Magnetic moments of V2RhCo3 (P63/mmc)

The starting structure is that of NbCo2 (P63/mmc), with Nb replaced by V, and the Co on one of its sites replaced by Rh.

VASP relaxed the atoms and the lattice in PBE, with PBE PAW potentials (V_pv, Co, Rh_pv), a 520 eV cutoff, Gaussian smearing of 0.1 eV and 6×4×3 k-points along the computed cell's own vectors. The spins are collinear and spin–orbit coupling is left out, so no moment has an orbital part. An atom's moment is the part within a sphere round it, so the atoms' moments needn't add up to the cell's. In a test, such moments on V to Ni lay typically 0.2 to 0.4 μB from measured ordered moments. In a test, a search of spin orders like the one below ended with antiparallel spins for three in four known antiferromagnets, and with parallel ones for seven in eight ferromagnets.

Computing times, on virtual CPUs of a shared Intel Xeon server
Method | k-points | Work | Runs | Total CPU time
PBE (VASP) | 6×4×3 | 1 cell of 24 atoms, relaxed | 9 | 20 h
A total includes any relaxation, mostly from another method's geometry, and further runs for band edges, spin states, other properties or references, whose cells and meshes can differ.

A machine-learned potential finds that the relaxed structure, once disturbed, distorts and gains about 21 meV per atom or more. The PBE formation energy is against the pure elements, each relaxed by the same method, and has no fitted corrections. In a test on known compounds, such values lay typically 0.05 eV per atom from measured enthalpies, and over 0.18 in one case of ten. It doesn't show whether the crystal is stable against other compounds.

The crystal is hexagonal (P63/mmc). Its 24-atom cell in extended XYZ format, in Å:
24
Lattice="-4.6531 0 0 0 0 -7.8809 0 -8.0595 0" pbc="T T T"
V 0 -5.373 -4.6
V -2.327 -6.716 -3.28
V -2.327 -6.716 -0.66
V 0 -5.373 -7.221
V -2.327 -1.343 -4.6
V 0 -2.686 -3.28
V 0 -2.686 -0.66
V -2.327 -1.343 -7.221
Co -1.203 -7.365 -5.911
Co -2.327 -5.419 -5.911
Co -3.45 -7.365 -5.911
Co -1.123 -4.725 -1.97
Co 0 -6.67 -1.97
Co -3.53 -4.725 -1.97
Co -3.53 -3.335 -5.911
Co 0 -1.39 -5.911
Co -1.123 -3.335 -5.911
Co -3.45 -0.695 -1.97
Co -2.327 -2.64 -1.97
Co -1.203 -0.695 -1.97
Rh 0 0 -3.94
Rh 0 0 0
Rh -2.327 -4.03 -3.94
Rh -2.327 -4.03 0

Spin moments in μB, in the same order of atoms:
PBE: −0.11 −0.11 −0.11 −0.11 0.11 0.11 0.11 0.11 −0.47 −0.77 −0.47 −0.47 −0.77 −0.47 0.47 0.77 0.47 0.47 0.77 0.47 0.00 0.00 0.00 0.00

Net spin moment of the 24-atom cell: PBE gives 0.00 μB
Formation energy: PBE gives −0.049 eV/atom
Volume: PBE gives 12.31 Å³ per atom

In PBE the state given has antiparallel spins that cancel, and no gap or one of under 0.1 eV. Its spins started with sizes of 2.5 μB on V and 2.5 μB on Co. The cell was doubled to hold this order. The crystal was first relaxed from a start with parallel spins, and two other patterns of signs were then tried at that geometry. The lower lay 2 meV per atom of Co or V below the first state, so it was relaxed in its turn and is the one given. The first had antiparallel spins that don't cancel, with a net moment of 1.03 μB for this cell. So small a difference leaves the true order open. The relaxation kept the symmetry of the atoms and their starting spins. Any distortions of under 0.02 Å were then averaged out.